Relaxed structures: ZnS

The crystal structure of ZnS was changed from P63/mmc to P3m1, NiAs type, rocksalt or zinc blende. The composition was held, and the atoms and the lattice relaxed within each structure's symmetry.

ZnS (P63/mmc), started as P63/mmc, unstable to distortion according to a learned potential, relaxed in PBE+D3(BJ) (VASP):
{"group": "P6_3/mmc", "cell": {"a": 3.873, "c": 20.264}, "sites": [["S", "2c", "1/3", "2/3", 0.25], ["S", "4e", 0, 0, 0.0927], ["Zn", "2d", "1/3", "2/3", 0.75], ["Zn", "4f", "1/3", "2/3", 0.1069]]}

ZnS (P3m1), unstable to distortion according to a learned potential, relaxed in PBE+D3(BJ) (VASP):
{"group": "P3m1", "cell": {"a": 3.857, "c": 4.026}, "sites": [["S", "1a", 0, 0, 0.9262], ["Zn", "1c", "2/3", "1/3", 0.9497]]}

ZnS (P63/mmc), started as NiAs type, relaxed in PBE+D3(BJ) (VASP):
{"group": "P6_3/mmc", "cell": {"a": 3.574, "c": 5.842}, "sites": [["S", "2c", "1/3", "2/3", 0.25], ["Zn", "2a", 0, 0, 0]]}

ZnS (Fm-3m), relaxed in PBE+D3(BJ) (VASP):
{"group": "Fm-3m", "cell": {"a": 5.035}, "sites": [["S", "4b", 0, 0, 0.5], ["Zn", "4a", 0, 0, 0]]}

ZnS (F-43m), relaxed in PBE+D3(BJ) (VASP):
{"group": "F-43m", "cell": {"a": 5.377}, "sites": [["S", "4a", 0, 0, 0], ["Zn", "4c", 0.25, 0.25, 0.25]]}
